Relaxed structures: InP

In InP, one In atom in 18 was replaced by Ge, Cd or Pb. All runs used one cell of 36 atoms, in which the atoms and the lattice relaxed.

Ge substituting for In in InP (P63mc), 1 in 18, spin-polarized, relaxed in r2SCAN:
{"group": "R3m", "cell": {"a": 12.516, "c": 20.409}, "sites": [["Ge", "3a", 0, 0, 0.9435], ["In", "3a", 0, 0, 0.2772], ["In", "3a", 0, 0, 0.6113], ["In", "9b", 0.1102, 0.2204, 0.7795], ["In", "9b", 0.1108, 0.2217, 0.4443], ["In", "9b", 0.111, 0.2219, 0.1086], ["In", "18c", 0.0001, 0.334, 0.2779], ["P", "3a", 0, 0, 0.0622], ["P", "3a", 0, 0, 0.4023], ["P", "3a", 0, 0, 0.7365], ["P", "9b", 0.1063, 0.2127, 0.9064], ["P", "9b", 0.1107, 0.2214, 0.2347], ["P", "9b", 0.1109, 0.2219, 0.5695], ["P", "18c", 0.0001, 0.332, 0.7367]]}

Ge substituting for In in InP (P63mc), 1 in 18, spin-polarized, relaxed in PBE:
{"group": "R3m", "cell": {"a": 12.636, "c": 20.57}, "sites": [["Ge", "3a", 0, 0, 0.9436], ["In", "3a", 0, 0, 0.2772], ["In", "3a", 0, 0, 0.6111], ["In", "9b", 0.1102, 0.2203, 0.7794], ["In", "9b", 0.1109, 0.2217, 0.4441], ["In", "9b", 0.1111, 0.2221, 0.1086], ["In", "18c", 0.0003, 0.3342, 0.2778], ["P", "3a", 0, 0, 0.0627], ["P", "3a", 0, 0, 0.4024], ["P", "3a", 0, 0, 0.7364], ["P", "9b", 0.1064, 0.2129, 0.9064], ["P", "9b", 0.1107, 0.2213, 0.2349], ["P", "9b", 0.1109, 0.2218, 0.5695], ["P", "18c", 0.0001, 0.332, 0.7368]]}

Cd substituting for In in InP (P63mc), 1 in 18, relaxed in r2SCAN:
{"group": "R3m", "cell": {"a": 12.497, "c": 20.535}, "sites": [["Cd", "3a", 0, 0, 0.9451], ["In", "3a", 0, 0, 0.2775], ["In", "3a", 0, 0, 0.6116], ["In", "9b", 0.1099, 0.5549, 0.4451], ["In", "9b", 0.11, 0.22, 0.1117], ["In", "9b", 0.1108, 0.5554, 0.1112], ["In", "18c", 0.0009, 0.3355, 0.6108], ["P", "3a", 0, 0, 0.0695], ["P", "3a", 0, 0, 0.4026], ["P", "3a", 0, 0, 0.7363], ["P", "9b", 0.1105, 0.5552, 0.9031], ["P", "9b", 0.1108, 0.5554, 0.2361], ["P", "9b", 0.111, 0.2221, 0.9022], ["P", "18c", 0.0002, 0.334, 0.7357]]}

Cd substituting for In in InP (P63mc), 1 in 18, relaxed in PBE:
{"group": "R3m", "cell": {"a": 12.608, "c": 20.7}, "sites": [["Cd", "3a", 0, 0, 0.9449], ["In", "3a", 0, 0, 0.2775], ["In", "3a", 0, 0, 0.6116], ["In", "9b", 0.1098, 0.5549, 0.4451], ["In", "9b", 0.1099, 0.2199, 0.1117], ["In", "9b", 0.1108, 0.5554, 0.1112], ["In", "18c", 0.0008, 0.3355, 0.6107], ["P", "3a", 0, 0, 0.0692], ["P", "3a", 0, 0, 0.4027], ["P", "3a", 0, 0, 0.7364], ["P", "9b", 0.1106, 0.5553, 0.9032], ["P", "9b", 0.1108, 0.5554, 0.2362], ["P", "9b", 0.1108, 0.2217, 0.9023], ["P", "18c", 0.0002, 0.334, 0.7357]]}

Pb substituting for In in InP (P63mc), 1 in 18, spin-polarized, relaxed in r2SCAN:
{"group": "R3m", "cell": {"a": 12.567, "c": 20.605}, "sites": [["In", "3a", 0, 0, 0.6112], ["In", "3a", 0, 0, 0.9449], ["In", "9b", 0.109, 0.5545, 0.7762], ["In", "9b", 0.1096, 0.5548, 0.1125], ["In", "9b", 0.111, 0.2221, 0.7779], ["In", "18c", 0.0019, 0.3335, 0.6113], ["P", "3a", 0, 0, 0.0701], ["P", "3a", 0, 0, 0.4089], ["P", "3a", 0, 0, 0.7362], ["P", "9b", 0.0988, 0.5494, 0.9001], ["P", "9b", 0.1111, 0.5555, 0.2368], ["P", "9b", 0.1111, 0.2222, 0.9029], ["P", "18c", 0.001, 0.3338, 0.4025], ["Pb", "3a", 0, 0, 0.2768]]}

Pb substituting for In in InP (P63mc), 1 in 18, spin-polarized, relaxed in PBE:
{"group": "R3m", "cell": {"a": 12.696, "c": 20.762}, "sites": [["In", "3a", 0, 0, 0.6112], ["In", "3a", 0, 0, 0.9451], ["In", "9b", 0.1091, 0.5546, 0.1116], ["In", "9b", 0.1095, 0.5548, 0.7763], ["In", "9b", 0.1109, 0.2219, 0.7779], ["In", "18c", 0.0026, 0.334, 0.6114], ["P", "3a", 0, 0, 0.0703], ["P", "3a", 0, 0, 0.4077], ["P", "3a", 0, 0, 0.7362], ["P", "9b", 0.1, 0.55, 0.9011], ["P", "9b", 0.1109, 0.2219, 0.5696], ["P", "9b", 0.111, 0.222, 0.903], ["P", "18c", 0.0006, 0.3339, 0.4027], ["Pb", "3a", 0, 0, 0.2765]]}
